Relaxed structures: TaIrCu4

In TaIrCu4, a fraction x of the Cu atoms was replaced by Ni. Every composition used one cell of 6 atoms with 4 of these sites, and the atoms and the lattice relaxed.

TaIrCu4 (F-43m), relaxed in MS-PBEl (VASP):
{"group": "F-43m", "cell": {"a": 6.681}, "sites": [["Cu", "16e", 0.1246, 0.1246, 0.6246], ["Ir", "4c", 0.25, 0.25, 0.25], ["Ta", "4a", 0, 0, 0]]}

TaIrCu3Ni (R3m), relaxed in PBEsol (our DFT code):
{"group": "R3m", "cell": {"a": 4.706, "c": 11.513}, "sites": [["Cu", "9b", 0.1672, 0.3344, 0.2077], ["Ir", "3a", 0, 0, 0.752], ["Ni", "3a", 0, 0, 0.3744], ["Ta", "3a", 0, 0, 0.0005]]}

TaIrCu3Ni (R3m), relaxed in MS-PBEl (VASP):
{"group": "R3m", "cell": {"a": 4.709, "c": 11.509}, "sites": [["Cu", "9b", 0.1672, 0.3345, 0.2077], ["Ir", "3a", 0, 0, 0.752], ["Ni", "3a", 0, 0, 0.3745], ["Ta", "3a", 0, 0, 0.0004]]}

TaIrCu3Ni (R3m), relaxed in HSE06 (our DFT code):
{"group": "R3m", "cell": {"a": 4.748, "c": 11.492}, "sites": [["Cu", "9b", 0.0014, 0.5007, 0.1258], ["Ir", "3a", 0, 0, 0.2463], ["Ni", "3a", 0, 0, 0.6257], ["Ta", "3a", 0, 0, 0.0005]]}

TaIrCu2Ni2 (Imm2), relaxed in PBEsol (our DFT code):
{"group": "Imm2", "cell": {"a": 4.668, "b": 4.708, "c": 6.616}, "sites": [["Cu", "4c", 0.2488, 0, 0.3765], ["Ir", "2b", 0, 0.5, 0.2482], ["Ni", "4d", 0, 0.2496, 0.6268], ["Ta", "2a", 0, 0, 0.9952]]}

TaIrCu2Ni2 (Imm2), relaxed in MS-PBEl (VASP):
{"group": "Imm2", "cell": {"a": 4.674, "b": 4.704, "c": 6.622}, "sites": [["Cu", "4c", 0.2487, 0, 0.3765], ["Ir", "2b", 0, 0.5, 0.2481], ["Ni", "4d", 0, 0.2492, 0.6269], ["Ta", "2a", 0, 0, 0.9951]]}

TaIrCu2Ni2 (Imm2), relaxed in HSE06 (our DFT code):
{"group": "Imm2", "cell": {"a": 4.69, "b": 4.72, "c": 6.647}, "sites": [["Cu", "4c", 0.2479, 0, 0.3768], ["Ir", "2b", 0, 0.5, 0.2472], ["Ni", "4d", 0, 0.2494, 0.6284], ["Ta", "2a", 0, 0, 0.9924]]}

TaIrCuNi3 (R3m), relaxed in PBEsol (our DFT code):
{"group": "R3m", "cell": {"a": 4.672, "c": 11.394}, "sites": [["Cu", "3a", 0, 0, 0.376], ["Ir", "3a", 0, 0, 0.7497], ["Ni", "9b", 0.1671, 0.3342, 0.2089], ["Ta", "3a", 0, 0, 0.9977]]}

TaIrCuNi3 (R3m), relaxed in MS-PBEl (VASP):
{"group": "R3m", "cell": {"a": 4.671, "c": 11.42}, "sites": [["Cu", "3a", 0, 0, 0.3762], ["Ir", "3a", 0, 0, 0.7496], ["Ni", "9b", 0.1672, 0.3343, 0.2089], ["Ta", "3a", 0, 0, 0.9974]]}

TaIrCuNi3 (R3m), relaxed in HSE06 (our DFT code):
{"group": "R3m", "cell": {"a": 4.671, "c": 11.482}, "sites": [["Cu", "3a", 0, 0, 0.6234], ["Ir", "3a", 0, 0, 0.2501], ["Ni", "9b", 0.0005, 0.5002, 0.1243], ["Ta", "3a", 0, 0, 0.0036]]}

TaIrNi4 (F-43m), relaxed in PBEsol (our DFT code):
{"group": "F-43m", "cell": {"a": 6.571}, "sites": [["Ir", "4c", 0.25, 0.25, 0.25], ["Ni", "16e", 0.1245, 0.1245, 0.6245], ["Ta", "4a", 0, 0, 0]]}

TaIrNi4 (F-43m), relaxed in MS-PBEl (VASP):
{"group": "F-43m", "cell": {"a": 6.575}, "sites": [["Ir", "4c", 0.25, 0.25, 0.25], ["Ni", "16e", 0.1244, 0.1244, 0.6244], ["Ta", "4a", 0, 0, 0]]}

TaIrNi4 (F-43m), relaxed in HSE06 (our DFT code):
{"group": "F-43m", "cell": {"a": 6.578}, "sites": [["Ir", "4c", 0.25, 0.25, 0.25], ["Ni", "16e", 0.1245, 0.1245, 0.6245], ["Ta", "4a", 0, 0, 0]]}
